Computed properties of Sn2Cd3Se4Te (Imm2)

Sn2Cd3Se4Te was built from Mg2Zn3Se4Te (Imm2; itself made from Zn5Se4Te by substitution) by replacing Zn by Cd, then replacing Mg by Sn.

We optimised the atoms and lattice with plane-wave HSE06 in VASP, keeping the symmetry. For comparison we relaxed it with r2SCAN (VASP) and the machine-learned potential MACE-MPA-0.

Computing times, on virtual CPUs of a shared AMD EPYC server
Method | k-points | One run
HSE06 (VASP) | 3×3×3 | 8.8 min on 16 CPUs
r2SCAN (VASP) | 6×6×6 | 2.9 min on 12 CPUs
mBEEF (VASP) | 6×6×6 | 5.1 min on 6 CPUs
MACE-MPA-0 | n/a | under 1 s on 1 CPU
One run is the wall time to compute the 10-atom cell from scratch, at fixed geometry with those k-points, plus any analysis of its bands, orbitals and charges, which differs between methods. Semilocal runs correct the energies, forces and stresses of HSE06 (VASP) for a coarse k-mesh, and a single run's time leaves them out.

A machine-learned potential finds that this structure, once disturbed, distorts and gains at least 32 meV per atom. Spin-orbit coupling is left out of the properties listed below, though the crystal holds Te. The HSE06 k-mesh is coarse, which can put its gap about 0.1 eV off.

data_Sn2Cd3Se4Te
_symmetry_space_group_name_H-M 'Imm2'
_symmetry_Int_Tables_number 44
_cell_length_a 4.399
_cell_length_b 4.524
_cell_length_c 33.691
_cell_angle_alpha 90
_cell_angle_beta 90
_cell_angle_gamma 90
loop_
_atom_site_label
_atom_site_fract_x
_atom_site_fract_y
_atom_site_fract_z
Sn1 0 0 0.2003
Sn2 0 0 0.5897
Cd1 0 0 0.8145
Cd2 0 0 0.4027
Cd3 0 0 0.9904
Se1 0 0.5 0.3595
Se2 0.5 0 0.4474
Se3 0.5 0 0.0359
Se4 0 0.5 0.1458
Te1 0.5 0 0.2637

Property | Method and value
Band gap (eV) | HSE06 gives 0.79, r2SCAN gives 0.47
Formation energy (eV/atom) | HSE06 gives −0.448, r2SCAN gives −0.444, MACE-MPA-0 gives −0.412
Volume per atom (Å³) | HSE06 gives 33.53, r2SCAN gives 33.38, MACE-MPA-0 gives 34.74
Harmonic-mean electron mass (m_e) | r2SCAN gives 1.209
Harmonic-mean hole mass (m_e) | r2SCAN gives 0.69

In HSE06 the gap is indirect.

At 0 K, MACE-MPA-0 finds it unstable, with imaginary vibration at the zone centre (down to 40i cm⁻¹).